Relaxed structures: ZrTiN

In ZrTiN, one N atom in 8 was replaced by C or O. All runs used one cell of 24 atoms, in which the atoms and the lattice relaxed.

C substituting for N in ZrTiN (Pmn21), 1 in 8, relaxed in r2SCAN (VASP):
24
Lattice="0 5.2192 5.1781 0 -5.2186 5.1775 6.3716 0.0003 5.1778" pbc="T T T"
Zr 3.204 0.268 3.689
Ti 1.593 -2.336 4.101
N 0.014 -1.45 5.152
N 3.171 -1.45 5.152
Zr 1.593 -0.271 6.277
Zr 4.77 -0.273 6.274
Zr 1.593 4.948 6.27
Ti 3.231 -2.888 6.69
Ti 0.004 2.334 6.698
Ti 3.182 2.334 6.698
N 4.789 -3.777 7.744
C 1.593 -3.738 7.729
N 1.593 1.446 7.738
N 4.769 1.442 7.745
Zr 0.004 0.269 8.864
Zr 3.182 0.269 8.864
Zr 6.353 0.268 8.867
Ti 1.593 -2.318 9.303
Ti 4.791 -2.331 9.286
Ti 4.766 2.887 9.287
N 3.202 -1.45 10.326
N 6.355 3.769 10.327
Zr 4.787 -0.272 11.452
Ti 6.326 -2.887 11.867

C substituting for N in ZrTiN (Pmn21), 1 in 8, relaxed in PBEsol (VASP):
24
Lattice="0 5.1711 5.1389 0 -5.1721 5.14 6.3198 -0.0005 5.1395" pbc="T T T"
Zr 3.179 0.272 3.664
Ti 1.58 -2.32 4.073
N 0.01 -1.432 5.112
N 3.15 -1.432 5.112
Zr 1.58 -0.277 6.231
Zr 4.733 -0.276 6.23
Zr 1.58 4.894 6.222
Ti 3.202 -2.855 6.64
Ti 0.004 2.317 6.648
Ti 3.156 2.317 6.648
C 1.58 -3.718 7.672
N 4.75 -3.749 7.686
N 1.58 1.426 7.68
N 4.73 1.423 7.685
Zr 0.004 0.271 8.799
Zr 3.156 0.271 8.799
Zr 6.301 0.271 8.803
Ti 1.58 -2.305 9.236
Ti 4.75 -2.318 9.217
Ti 4.729 2.854 9.216
N 6.304 3.739 10.25
N 3.176 -1.432 10.25
Zr 4.747 -0.277 11.369
Ti 6.278 -2.856 11.779

O substituting for N in ZrTiN (Pmn21), 1 in 8, relaxed in r2SCAN (VASP):
24
Lattice="0 5.2507 5.1342 0 -5.2464 5.13 6.3296 0.0021 5.1321" pbc="T T T"
Zr 3.175 0.295 3.702
Ti 1.582 -2.298 4.035
N 3.176 -1.454 5.1
N 0.014 3.801 5.107
Zr 1.582 -0.314 6.26
Zr 4.757 -0.305 6.26
Zr 1.582 4.932 6.261
Ti 3.175 -2.926 6.579
Ti 3.169 2.305 6.601
O 1.582 -3.804 7.674
N 4.75 -3.789 7.669
N 1.582 1.46 7.668
N 4.745 1.46 7.671
Zr 3.168 0.319 8.829
Zr 6.32 0.297 8.834
Ti 1.582 -2.298 9.172
Ti 4.729 -2.3 9.165
Ti 4.765 2.948 9.167
N 6.318 -1.452 10.232
N 3.15 -1.446 10.237
Zr 4.738 -0.303 11.392
Ti 6.319 -2.924 11.711
Ti 6.325 2.307 11.733
Zr 6.326 0.322 13.961

O substituting for N in ZrTiN (Pmn21), 1 in 8, relaxed in PBEsol (VASP):
24
Lattice="0 5.1759 5.1262 0 -5.1711 5.1213 6.283 0.0024 5.1237" pbc="T T T"
Zr 3.149 0.268 3.664
Ti 1.571 -2.304 4.057
N 3.151 -1.427 5.093
N 0.013 3.749 5.101
Zr 1.571 -0.282 6.217
Zr 4.72 -0.277 6.219
Zr 1.571 4.888 6.22
Ti 3.153 -2.85 6.598
Ti 3.145 2.31 6.622
O 1.571 -3.744 7.66
N 4.713 -3.739 7.658
N 1.571 1.433 7.658
N 4.711 1.434 7.66
Zr 3.144 0.29 8.782
Zr 6.276 0.27 8.787
Ti 1.571 -2.302 9.187
Ti 4.697 -2.303 9.18
Ti 4.727 2.87 9.182
N 3.128 -1.422 10.222
N 6.274 -1.425 10.216
Zr 4.704 -0.274 11.342
Ti 6.271 -2.847 11.722
Ti 6.279 2.313 11.745
Zr 6.28 0.292 13.906
